Computed properties of ZrAuGa (P63mc)

This crystal was derived from ZrAuGa (F-43m) by relaxing it anew from a structure of space group P63mc.

VASP relaxed the cell in r2SCAN, with PBE PAW potentials (Ga_d, Zr_sv, Au), a 450 eV cutoff, Gaussian smearing of 0.1 eV. That geometry also served for the hybrid HSE06 (VASP). A copy was also relaxed with PBEsol (Quantum ESPRESSO) and the machine-learned potential PET-OMat-S.

Computing times, on virtual CPUs of a shared Intel Xeon server
Method | k-points | One run
r2SCAN (VASP) | 10×10×6 | not given
r2SCAN (GPAW) | 10×10×6 | 2.6 min on 4 CPUs
PBEsol (Quantum ESPRESSO) | 10×10×6 | not given
rSCAN (GPAW) | 10×10×6 | 2.5 min on 4 CPUs
SCAN+rVV10 (VASP) | 10×10×6 | not given
HSE06 (VASP) | 10×10×6 | not given
sX-LDA (VASP) | 10×10×6 | not given
PET-OMat-S | n/a | under 1 s on 1 CPU
One run is the wall time to compute the 6-atom cell from scratch, at fixed geometry with those k-points, plus any analysis of its bands, orbitals and charges, which differs between methods. HSE06 (VASP) takes its exact exchange from every second k-point along each axis. sX-LDA (VASP) takes its exact exchange from every second k-point along each axis.

HSE06 tends to make a metal's bands too wide and its moments too large, so a GGA is often nearer to measurement. The density of states is a broadened average over interpolated bands, and can be 20% or more from the value at the Fermi level itself.

The crystal is hexagonal (P63mc). Its primitive cell in extended XYZ format, in Å:
6
Lattice="4.3809 0 0 -2.1905 3.794 0 0 0 6.702" pbc="T T T"
Ga 0 2.529 5.221
Ga 2.19 1.265 1.87
Zr 0 0 0.004
Zr 0 0 3.355
Au 0 2.529 1.281
Au 2.19 1.265 4.632

Method | Formation energy (eV/atom) | Volume per atom (Å³) | Bulk modulus (GPa) | Density of states at E_F (states/eV per atom)
r2SCAN | −0.698 | 18.57 | n/a | 0.28
HSE06 | n/a | n/a | n/a | 0.21
PBEsol | −0.675 | 18.11 | n/a | 0.31
PET-OMat-S | −0.621 | 18.88 | 118 | n/a

It has no band gap in r2SCAN, and the states at the Fermi level are mainly Zr d. It has none in HSE06 or sX-LDA either. SCAN+rVV10 in the program VASP disagrees on the formation energy, giving −0.894 eV/atom.

At 0 K, PET-OMat-S finds no imaginary vibration in a supercell of 48 atoms.